Relaxed structures: Co3NiSi8

In Co3NiSi8, every Co atom was replaced by Ru or Ir. Each began in the structure of Co3NiSi8, and the atoms and the lattice relaxed within its symmetry.

Co3NiSi8 (R-3m), relaxed in PBE (SIESTA):
{"group": "R-3m", "cell": {"a": 3.809, "c": 37.411}, "sites": [["Co", "3b", 0, 0, 0.5], ["Co", "6c", 0, 0, 0.2503], ["Ni", "3a", 0, 0, 0], ["Si", "6c", 0, 0, 0.0639], ["Si", "6c", 0, 0, 0.1875], ["Si", "6c", 0, 0, 0.3115], ["Si", "6c", 0, 0, 0.4381]]}

Ru3NiSi8 (R-3m), unstable to distortion according to a learned potential, relaxed in PBE (SIESTA):
{"group": "R-3m", "cell": {"a": 3.829, "c": 42.198}, "sites": [["Ni", "3a", 0, 0, 0], ["Ru", "3b", 0, 0, 0.5], ["Ru", "6c", 0, 0, 0.2537], ["Si", "6c", 0, 0, 0.0559], ["Si", "6c", 0, 0, 0.1935], ["Si", "6c", 0, 0, 0.3126], ["Si", "6c", 0, 0, 0.4411]]}

Ir3NiSi8 (R-3m), relaxed in PBE (SIESTA):
{"group": "R-3m", "cell": {"a": 4.002, "c": 39.704}, "sites": [["Ir", "3b", 0, 0, 0.5], ["Ir", "6c", 0, 0, 0.2529], ["Ni", "3a", 0, 0, 0], ["Si", "6c", 0, 0, 0.0599], ["Si", "6c", 0, 0, 0.1895], ["Si", "6c", 0, 0, 0.3149], ["Si", "6c", 0, 0, 0.4374]]}

Ru3NiSi8 (R-3m), held on the lattice of Co3NiSi8, relaxed in PBEsol (VASP):
{"group": "R-3m", "cell": {"a": 3.762, "c": 36.934}, "sites": [["Ni", "3a", 0, 0, 0], ["Ru", "3b", 0, 0, 0.5], ["Ru", "6c", 0, 0, 0.2532], ["Si", "6c", 0, 0, 0.06], ["Si", "6c", 0, 0, 0.1897], ["Si", "6c", 0, 0, 0.3155], ["Si", "6c", 0, 0, 0.4372]]}

Ru3NiSi8 (R-3m), held on the lattice of Co3NiSi8, relaxed in PBE (SIESTA):
{"group": "R-3m", "cell": {"a": 3.809, "c": 37.411}, "sites": [["Ni", "3a", 0, 0, 0], ["Ru", "3b", 0, 0, 0.5], ["Ru", "6c", 0, 0, 0.2537], ["Si", "6c", 0, 0, 0.0601], ["Si", "6c", 0, 0, 0.1901], ["Si", "6c", 0, 0, 0.3157], ["Si", "6c", 0, 0, 0.4373]]}
